Relaxed structures: TaW2SnSe3S5

One point defect at a time was put into TaW2SnSe3S5: Se vacancy (next to 3 Ta); Se vacancy (next to 3 W). The perfect cell has 48 atoms. Its lattice was held, and the atoms relaxed.

TaW2SnSe3S5 (P3m1), relaxed in PBE+D3(BJ):
{"group": "P3m1", "cell": {"a": 3.315, "c": 24.951}, "sites": [["S", "1a", 0, 0, 0.3177], ["S", "1a", 0, 0, 0.6845], ["S", "1a", 0, 0, 0.8064], ["S", "1c", "2/3", "1/3", 0.0718], ["S", "1c", "2/3", "1/3", 0.4339], ["Se", "1a", 0, 0, 0.19], ["Se", "1c", "2/3", "1/3", 0.5651], ["Se", "1c", "2/3", "1/3", 0.9268], ["Sn", "1a", 0, 0, 0.0054], ["Ta", "1a", 0, 0, 0.4954], ["W", "1c", "2/3", "1/3", 0.2575], ["W", "1c", "2/3", "1/3", 0.7455]]}

A neutral Se vacancy (next to 3 Ta) in TaW2SnSe3S5 (P3m1), 48-atom cell, relaxed in PBE+D3(BJ):
{"group": "P3m1", "cell": {"a": 6.629, "c": 24.951}, "sites": [["S", "1a", 0, 0, 0.0717], ["S", "1a", 0, 0, 0.4488], ["S", "1b", "1/3", "2/3", 0.317], ["S", "1b", "1/3", "2/3", 0.6851], ["S", "1b", "1/3", "2/3", 0.807], ["S", "3d", 0.0016, 0.5008, 0.4306], ["S", "3d", 0.3327, 0.1664, 0.3171], ["S", "3d", 0.3328, 0.1664, 0.6851], ["S", "3d", 0.3335, 0.1668, 0.807], ["S", "3d", 0.5, 0.0001, 0.0717], ["Se", "1a", 0, 0, 0.9267], ["Se", "1b", "1/3", "2/3", 0.1893], ["Se", "3d", 0.0001, 0.5001, 0.9267], ["Se", "3d", 0.003, 0.5015, 0.5659], ["Se", "3d", 0.3335, 0.1668, 0.1893], ["Sn", "1b", "1/3", "2/3", 0.0054], ["Sn", "3d", 0.3333, 0.1667, 0.0053], ["Ta", "1b", "1/3", "2/3", 0.4949], ["Ta", "3d", 0.3651, 0.1825, 0.4939], ["W", "1a", 0, 0, 0.2567], ["W", "1a", 0, 0, 0.7462], ["W", "3d", 0.5, 0, 0.2569], ["W", "3d", 0.5, 0, 0.746]]}

A neutral Se vacancy (next to 3 W) in TaW2SnSe3S5 (P3m1), 48-atom cell, relaxed in PBE+D3(BJ):
{"group": "P3m1", "cell": {"a": 6.629, "c": 24.951}, "sites": [["S", "1a", 0, 0, 0.3193], ["S", "1a", 0, 0, 0.6829], ["S", "1a", 0, 0, 0.8049], ["S", "1c", "2/3", "1/3", 0.0818], ["S", "1c", "2/3", "1/3", 0.4333], ["S", "3d", 0.0004, 0.5002, 0.6828], ["S", "3d", 0.007, 0.5035, 0.3177], ["S", "3d", 0.1526, 0.3053, 0.072], ["S", "3d", 0.1665, 0.3331, 0.4334], ["S", "3d", 0.5004, 0.0009, 0.8045], ["Se", "1c", "2/3", "1/3", 0.5646], ["Se", "1c", "2/3", "1/3", 0.9371], ["Se", "3d", 0.1667, 0.3335, 0.5646], ["Se", "3d", 0.1871, 0.3741, 0.9224], ["Se", "3d", 0.5005, 0.001, 0.191], ["Sn", "1a", 0, 0, 0.9903], ["Sn", "3d", 0.5011, 0.0023, 0.0143], ["Ta", "1a", 0, 0, 0.495], ["Ta", "3d", 0.5001, 0.0002, 0.4949], ["W", "1c", "2/3", "1/3", 0.2584], ["W", "1c", "2/3", "1/3", 0.7435], ["W", "3d", 0.161, 0.3221, 0.2581], ["W", "3d", 0.1666, 0.3331, 0.7438]]}
